Relaxed structures: NbN

In NbN, every Nb atom was replaced by Sc, In or Hf. Each began in the structure of NbN, and the atoms and the lattice relaxed within its symmetry.

HfN (Fm-3m), held on the lattice of NbN, relaxed in PBE (VASP):
{"group": "Fm-3m", "cell": {"a": 4.419}, "sites": [["Hf", "4b", 0, 0, 0.5], ["N", "4a", 0, 0, 0]]}
